Relaxed structures: Ag2Te3

Films of Ag2Te3 with (001) faces were cut to different thicknesses. Each has the bulk's composition, and bare surfaces. The in-plane lattice was held at the bulk's, and all atoms relaxed.

The (001) surface of Ag2Te3 (Immm), 5.0 Å film, relaxed in r2SCAN:
5
Lattice="3.265 0 0 0 8.7867 0 0 0 16.7322" pbc="T T F"
Te 1.633 0 6.479
Ag 1.633 2.026 8.366
Te 0 4.393 8.366
Ag 1.633 6.761 8.366
Te 1.633 0 10.253

The (001) surface of Ag2Te3 (Immm), 5.0 Å film, relaxed in PBEsol:
5
Lattice="3.2142 0 0 0 8.6716 0 0 0 16.7322" pbc="T T F"
Te 1.607 0 6.536
Ag 1.607 2.025 8.366
Te 0 4.336 8.366
Ag 1.607 6.647 8.366
Te 1.607 0 10.196

The (001) surface of Ag2Te3 (Immm), 9.9 Å film, relaxed in r2SCAN:
10
Lattice="3.265 0 0 0 8.7867 0 0 0 21.6869" pbc="T T F"
Te 1.633 0 6.38
Ag 1.633 2.045 8.166
Ag 1.633 6.742 8.166
Te 0 4.393 8.573
Te 1.633 0 10.14
Te 0 4.393 11.546
Te 1.633 0 13.114
Ag 0 2.349 13.52
Ag 0 6.438 13.52
Te 0 4.393 15.307

The (001) surface of Ag2Te3 (Immm), 9.9 Å film, relaxed in PBEsol:
10
Lattice="3.2142 0 0 0 8.6716 0 0 0 21.6869" pbc="T T F"
Te 1.607 0 6.443
Ag 1.607 2.039 8.196
Ag 1.607 6.632 8.196
Te 0 4.336 8.607
Te 1.607 0 10.108
Te 0 4.336 11.579
Te 1.607 0 13.08
Ag 0 2.297 13.491
Ag 0 6.375 13.491
Te 0 4.336 15.244

The (001) surface of Ag2Te3 (Immm), 14.9 Å film, relaxed in r2SCAN:
15
Lattice="3.265 0 0 0 8.7867 0 0 0 26.6417" pbc="T T F"
Te 1.633 0 6.326
Ag 1.633 1.996 8.192
Ag 1.633 6.791 8.192
Te 0 4.393 8.407
Te 1.633 0 10.2
Te 0 4.393 11.447
Te 1.633 0 13.321
Ag 0 2.364 13.321
Ag 0 6.423 13.321
Te 0 4.393 15.194
Te 1.633 0 16.442
Te 0 4.393 18.235
Ag 1.633 1.996 18.45
Ag 1.633 6.791 18.45
Te 1.633 0 20.316

The (001) surface of Ag2Te3 (Immm), 14.9 Å film, relaxed in PBEsol:
15
Lattice="3.2142 0 0 0 8.6716 0 0 0 26.6417" pbc="T T F"
Te 1.607 0 6.461
Ag 1.607 1.996 8.282
Ag 1.607 6.676 8.282
Te 0 4.336 8.471
Te 1.607 0 10.219
Te 0 4.336 11.487
Te 1.607 0 13.321
Ag 0 2.317 13.321
Ag 0 6.354 13.321
Te 0 4.336 15.154
Te 1.607 0 16.423
Te 0 4.336 18.171
Ag 1.607 1.996 18.36
Ag 1.607 6.676 18.36
Te 1.607 0 20.181
